Relaxed structures: CuS

Films of CuS with (001) faces were cut to different thicknesses. Each has the bulk's composition, and bare surfaces. The in-plane lattice was held at the bulk's, and all atoms relaxed.

The (001) surface of CuS (Cmcm), 5.5 Å film, relaxed in PBE (Quantum ESPRESSO):
4
Lattice="3.8197 -0.0002 0 -1.8649 3.2818 0 0 0 16.5432" pbc="T T F"
Cu 0.05 2.199 6.621
S 0.006 0.003 6.739
S 1.949 3.278 9.804
Cu 1.905 1.083 9.922
